Crystal record: MgZnCd2Te4 (Pmm2)

MgZnCd2Te4 was modelled from CdTe (F-43m) by replacing 50% of the Cd by Zn in an ordered pattern, then making a 1 + 1 superlattice of Zn and Mg (100) planes ({110} on the underlying cubic axes).

How was it computed?
We optimised the atoms and lattice with plane-wave PBEsol in VASP, keeping the symmetry. We then ran the hybrid HSE06@PBE (GPAW) on the result. For comparison we relaxed it with the machine-learned potential PET-OMat-S.

Computing times, on virtual CPUs of a shared server
Method | k-points | One run
PBEsol (VASP) | 6×4×3 | not given
rSCAN (GPAW) | 6×4×3 | 4.3 min on 8 CPUs
HSE06@PBE (GPAW) | 3×2×2 | 2.1 min on 2 CPUs
PET-OMat-S | n/a | under 1 s on 1 CPU
One run is the wall time to compute the 8-atom cell from scratch, at fixed geometry with those k-points, plus any analysis of its bands, orbitals and charges, which differs between methods.

Spin-orbit coupling is left out of the properties listed below, though the crystal holds Te.

Where are the atoms?
The crystal is orthorhombic (Pmm2). Its primitive cell in fractional coordinates:
a, b, c = 4.499, 6.363, 9.042 Å; α, β, γ = 90°, 90°, 90°
Mg 0 0.0013 0
Zn 0 0.9972 0.5
Cd 0.5 0.4993 0.2585
Cd 0.5 0.4993 0.7415
Te 0.5 0.255 0
Te 0.5 0.2227 0.5
Te 0 0.7626 0.2599
Te 0 0.7626 0.7401

Mg has 4 Te at 2.77 to 2.80 Å; Zn has 4 Te at 2.63 to 2.67 Å; Cd has 4 Te at 2.80 to 2.81 Å.

What does the calculation predict?
Band gap (eV): PBEsol gives 1.12, HSE06@PBE gives 2.00
Formation energy (eV/atom): PBEsol gives −0.486, PET-OMat-S gives −0.564
Volume per atom (Å³): PBEsol gives 32.35, PET-OMat-S gives 34.09
Bulk modulus (GPa): PBEsol gives 42, PET-OMat-S gives 36
Harmonic-mean electron mass (m_e): PBEsol gives 0.094
Harmonic-mean hole mass (m_e): PBEsol gives 0.21

In PBEsol the gap is direct in this ordered cell; the valence edge is mainly Te p; the conduction edge is mainly Te s and Cd s.

What is known of its stability?
At 0 K, PBEsol finds no imaginary vibration at the zone centre.